Relaxed structures: Mo4GaSe4S4

One point defect at a time was put into Mo4GaSe4S4: S vacancy (site 3 of 3); Mo vacancy (next to 3 Mo, 3 S and 3 Se); Ga interstitial. The perfect cell has 26 atoms. Its lattice was held, and the atoms relaxed.

A neutral S vacancy (site 3 of 3) in Mo4GaSe4S4 (Cm), 26-atom cell, spin-polarized, relaxed in PBEsol:
25
Lattice="0 -7.0169 0 6.0876 3.5085 0.0005 -2.0284 -3.5085 11.2307" pbc="T T T"
Ga 5.979 -3.508 0.077
Mo 4.082 0 1.065
Se 0.267 -3.508 1.972
Se 2.966 -5.094 2.072
Se 2.966 -1.923 2.072
S 0.01 -7.017 2.353
Mo 4.89 -1.29 3.471
Mo 2.436 0 3.464
Mo 4.89 1.29 3.471
S 0.899 -5.413 4.864
Se 4.182 -3.508 4.863
S 0.899 -1.604 4.864
Ga 1.924 -3.508 5.686
Mo 0.02 -7.017 6.701
Se -1.123 -8.976 7.605
Se 2.308 -7.017 7.562
Se -1.123 -5.058 7.605
S 2.032 -3.508 7.971
Mo 0.862 -5.583 8.961
Mo 4.425 -3.508 8.998
Mo 0.862 -1.433 8.961
S 2.944 -5.099 10.455
Se 0.141 -3.508 10.466
S 2.944 -1.918 10.455
S 0.037 -7.017 10.598

A neutral Mo vacancy (next to 3 Mo, 3 S and 3 Se) in Mo4GaSe4S4 (Cm), 26-atom cell, spin-polarized, relaxed in PBEsol:
25
Lattice="0 -7.0169 0 6.0876 3.5085 0.0005 -2.0284 -3.5085 11.2307" pbc="T T T"
Ga 5.979 -3.536 0.085
Mo 4.059 0.012 1.121
Se 2.934 -5.033 1.996
Se 0.115 -3.648 2.162
Se 3.083 -1.889 2.181
S 0.052 -7.125 2.315
Mo 2.39 0.067 3.4
Mo 4.863 1.442 3.382
Se 4.237 -3.413 4.8
S 0.912 -1.6 4.843
S 0.994 -5.438 4.898
S 4.098 -0.067 4.908
Ga 2.005 -3.543 5.638
Mo 0.051 -6.987 6.632
Se -1.119 -8.931 7.589
Se 2.301 -7.029 7.603
Se -1.108 -5.087 7.635
S 2.009 -3.486 7.964
Mo 0.827 -8.41 9.011
Mo 0.87 -5.596 8.997
Mo 4.39 -3.522 9.021
S 2.93 -5.101 10.497
Se 0.133 -3.497 10.463
S 2.908 -1.914 10.452
S -0.034 -6.973 10.657

A neutral Ga interstitial in Mo4GaSe4S4 (Cm), 26-atom cell, relaxed in PBEsol:
27
Lattice="0 -7.0169 0 6.0876 3.5085 0.0005 -2.0284 -3.5085 11.2307" pbc="T T T"
Ga 5.953 -3.493 0.051
Mo 4.068 0.037 1.078
Se 0.277 -3.469 1.932
Se 2.921 -1.932 1.971
Se 2.959 -5.045 2.07
S 0.036 -7.047 2.344
Mo 4.952 -1.468 3.233
Mo 2.444 -0.005 3.43
Mo 4.939 1.404 3.4
S 0.855 -5.383 4.817
Se 4.236 -3.438 4.853
S 0.902 -1.503 4.853
S 4.297 -0.244 4.99
Ga 1.88 -3.343 5.722
Ga 3.054 -5.602 5.902
Mo 0.034 -6.979 6.721
Se -1.11 -8.926 7.659
Se -1.098 -5.048 7.691
Se 2.303 -7.073 7.767
S 2.005 -3.493 8.026
Mo 0.837 -5.597 9.059
Mo 4.418 -3.488 9.055
Mo 0.82 -1.44 9.066
S 2.922 -5.074 10.493
Se 0.119 -3.505 10.518
S 2.916 -1.906 10.491
S -0.008 -7.028 10.697
